Trigonal Na3CuI4 from first principles

This crystal was built from Ag3CuCl4 (R-3m; itself made from AgCl by substitution) by replacing Cl by I, then replacing Ag by Na.

The geometry is from PBE (420 eV cutoff) under symmetry constraints. Values from the machine-learned potential PET-OMat-S follow a separate relaxation.

Computing times, on virtual CPUs of a shared Intel Xeon (Granite Rapids) server
Method | k-points | One run
PBE | 7×7×7 | 2.5 min on 1 CPU
PET-OMat-S | n/a | under 1 s on 1 CPU
One run is the wall time to compute the 8-atom cell from scratch, at fixed geometry with those k-points, plus any analysis of its bands, orbitals and charges, which differs between methods.

A machine-learned potential finds that this structure, once disturbed, distorts and gains at least 47 meV per atom. Spin-orbit coupling is left out of the properties listed below, though the crystal holds I. The formation energy's elemental references include the I2 molecule.

Band gap (eV): PBE gives 1.75
Formation energy (eV/atom): PBE gives −1.001, PET-OMat-S gives −1.004
Volume per atom (Å³): PBE gives 31.46, PET-OMat-S gives 31.37
Harmonic-mean electron mass (m_e): PBE gives 0.256
Harmonic-mean hole mass (m_e): PBE gives 1.51

In PBE the gap is direct; the valence edge is mainly Cu d and I p.

At 0 K, PET-OMat-S finds it unstable against strain.

The crystal is trigonal, R-3m (No. 166, hexagonal axes), with a = 4.429 Å, c = 44.452 Å. Its sites are I 6c (0, 0, 0.3674), 6c (0, 0, 0.1228); Cu 3a (0, 0, 0); Na 6c (0, 0, 0.2543), 3b (0, 0, 1/2). Na has 6 I at 3.21 to 3.24 Å; Cu has 6 I at 2.97 Å.